Crystal record: Ce3TiO8 (C2/m)

Ce3TiO8 was built from Ce3HfO8 (C2/m; itself made from CeO2 by substitution) by replacing Hf by Ti.

Method
The geometry is from PBEsol (420 eV cutoff) under symmetry constraints. Single-point runs followed with the hybrid HSE03. Values from the machine-learned potential MACE-MPA-0+D3(BJ) follow a separate relaxation.

Computing times, on virtual CPUs of a shared Intel Xeon (Granite Rapids) server
Method | k-points | One run
PBEsol | 7×7×4 | 97 s on 1 CPU
r2SCAN | 7×7×4 | 79 s on 2 CPUs
HSE03 | 4×4×2 | 3 min on 2 CPUs
MACE-MPA-0+D3(BJ) | n/a | under 1 s on 1 CPU
One run is the wall time to compute the 12-atom cell from scratch, at fixed geometry with those k-points, plus any analysis of its bands, orbitals and charges, which differs between methods.

A machine-learned potential finds that this structure, once disturbed, distorts and gains at least 58 meV per atom.

Structure
{"space_group": "C2/m (No. 12)", "abc_angstrom": [12.193, 3.779, 6.397], "angles": [90, 99.27, 90], "sites": [["O", "4i", 0.5518, 0, 0.2086], ["O", "4i", 0.3241, 0, 0.4389], ["O", "4i", 0.0592, 0, 0.6664], ["O", "4i", 0.1869, 0, 0.0658], ["Ce", "2a", 0, 0, 0], ["Ce", "4i", 0.2468, 0, 0.7429], ["Ti", "2d", 0, 0.5, 0.5]]}

Stability
At 0 K, PBEsol finds it unstable, with imaginary vibration at the zone centre (down to 284i cm⁻¹).

Properties
Band gap (eV): PBEsol gives 1.79, HSE03 gives 3.12
Formation energy (eV/atom): PBEsol gives −3.259, MACE-MPA-0+D3(BJ) gives −3.431
Volume per atom (Å³): PBEsol gives 12.12, MACE-MPA-0+D3(BJ) gives 12.34
Bulk modulus (GPa): PBEsol gives 200, MACE-MPA-0+D3(BJ) gives 203
Shear modulus (GPa): PBEsol gives 45, MACE-MPA-0+D3(BJ) gives 54

In PBEsol the gap is nearly direct; the valence edge is mainly O p; the conduction edge is mainly Ce f.